Relaxed structures: La2Pd3InGa4

In La2Pd3InGa4, one Ga atom in 12 (site 1 of 3) was replaced by Al, Si or Pb. All runs used one cell of 30 atoms, in which the atoms and the lattice relaxed.

La2Pd3InGa4 (C222), relaxed in PBEsol:
{"group": "C222", "cell": {"a": 6.083, "b": 6.128, "c": 10.661}, "sites": [["Ga", "2c", 0, 0.5, 0.5], ["Ga", "2d", 0, 0, 0.5], ["Ga", "4k", 0.25, 0.25, 0.1468], ["In", "2b", 0, 0.5, 0], ["La", "4k", 0.25, 0.25, 0.7389], ["Pd", "2a", 0, 0, 0], ["Pd", "4k", 0.25, 0.25, 0.3772]]}

Al substituting for Ga (site 1 of 3) in La2Pd3InGa4 (C222), 1 in 12, relaxed in PBEsol:
{"group": "C222", "cell": {"a": 6.115, "b": 18.269, "c": 10.677}, "sites": [["Al", "2d", 0, 0, 0.5], ["Ga", "2c", 0, 0.5, 0.5], ["Ga", "4h", 0, 0.1645, 0.5], ["Ga", "4h", 0, 0.3349, 0.5], ["Ga", "4k", 0.25, 0.25, 0.8503], ["Ga", "8l", 0.2484, 0.0841, 0.1455], ["In", "2a", 0, 0, 0], ["In", "4g", 0, 0.3318, 0], ["La", "4k", 0.25, 0.25, 0.2636], ["La", "8l", 0.248, 0.4167, 0.7414], ["Pd", "2b", 0, 0.5, 0], ["Pd", "4g", 0, 0.1678, 0], ["Pd", "4k", 0.25, 0.25, 0.6198], ["Pd", "8l", 0.2484, 0.082, 0.3757]]}

Si substituting for Ga (site 1 of 3) in La2Pd3InGa4 (C222), 1 in 12, relaxed in PBEsol:
{"group": "C222", "cell": {"a": 6.12, "b": 18.28, "c": 10.607}, "sites": [["Ga", "2c", 0, 0.5, 0.5], ["Ga", "4h", 0, 0.1689, 0.5], ["Ga", "4h", 0, 0.3346, 0.5], ["Ga", "4k", 0.25, 0.25, 0.8548], ["Ga", "8l", 0.2482, 0.4172, 0.149], ["In", "2a", 0, 0, 0], ["In", "4g", 0, 0.3343, 0], ["La", "4k", 0.25, 0.25, 0.2602], ["La", "8l", 0.2486, 0.0833, 0.7371], ["Pd", "2b", 0, 0.5, 0], ["Pd", "4g", 0, 0.1657, 0], ["Pd", "4k", 0.25, 0.25, 0.6234], ["Pd", "8l", 0.241, 0.0811, 0.3818], ["Si", "2d", 0, 0, 0.5]]}

Pb substituting for Ga (site 1 of 3) in La2Pd3InGa4 (C222), 1 in 12, relaxed in PBEsol:
{"group": "C222", "cell": {"a": 6.145, "b": 18.415, "c": 10.735}, "sites": [["Ga", "2c", 0, 0.5, 0.5], ["Ga", "4h", 0, 0.1704, 0.5], ["Ga", "4h", 0, 0.3278, 0.5], ["Ga", "4k", 0.25, 0.25, 0.8589], ["Ga", "8l", 0.2481, 0.4178, 0.1461], ["In", "2a", 0, 0, 0], ["In", "4g", 0, 0.3346, 0], ["La", "4k", 0.25, 0.25, 0.2555], ["La", "8l", 0.2489, 0.4144, 0.7417], ["Pb", "2d", 0, 0, 0.5], ["Pd", "2b", 0, 0.5, 0], ["Pd", "4g", 0, 0.1647, 0], ["Pd", "4k", 0.25, 0.25, 0.6297], ["Pd", "8l", 0.2326, 0.4101, 0.3741]]}
